Crystal record: In4GaAlP6 (Pm)

This crystal was modelled from Ga5AlP6 (Pm; itself made from GaP by substitution) by replacing 80% of the Ga by In in an ordered pattern.

Method
VASP relaxed the cell in PBE, with PBE PAW potentials (Al, P, Ga_d, In_d), a 450 eV cutoff, Gaussian smearing of 0.02 eV. That geometry also served for the hybrid HSE06@PBE (GPAW).

Computing times, on virtual CPUs of a shared server
Method | k-points | One run
PBE (VASP) | 4×6×3 | not given
HSE06@PBE (GPAW) | 2×4×2 | 2.9 min on 4 CPUs
One run is the wall time to compute the 12-atom cell from scratch, at fixed geometry with those k-points, plus any analysis of its bands, orbitals and charges, which differs between methods.

The formation energy's elemental references include orthorhombic P.

Structure
data_In4GaAlP6
_symmetry_space_group_name_H-M 'Pm'
_symmetry_Int_Tables_number 6
_cell_length_a 7.113
_cell_length_b 4.101
_cell_length_c 10.055
_cell_angle_alpha 90
_cell_angle_beta 90.14
_cell_angle_gamma 90
loop_
_atom_site_label
_atom_site_fract_x
_atom_site_fract_y
_atom_site_fract_z
Al1 0.9973 0 0.9997
P1 0.5004 0.5 0.2462
P2 0.9985 0 0.2381
P3 0.8209 0.5 0.589
P4 0.6837 0 0.9064
P5 0.3471 0 0.5908
P6 0.1498 0.5 0.9289
In1 0.5023 0.5 0.9927
In2 0.3324 0 0.3342
In3 0.164 0.5 0.6738
In4 0.8338 0.5 0.3334
Ga1 0.6696 0 0.667

Properties
Property | Method and value
Band gap (eV) | PBE gives 0.81, HSE06@PBE gives 1.51
Formation energy (eV/atom) | PBE gives −0.311
Volume per atom (Å³) | PBE gives 24.44

In PBE the gap is direct; the valence edge is mainly P p; the conduction edge is mainly P s and In s. The tight-binding model GFN1-xTB has no result, as it failed a test of convergence.

Stability
At 0 K, the machine-learned potential PET-OMat-S finds no imaginary vibration in a supercell of 24 atoms. Its PBE energy of mixing from Ga5AlP6 and In5AlP6 in the Pm structure is +11 meV/atom.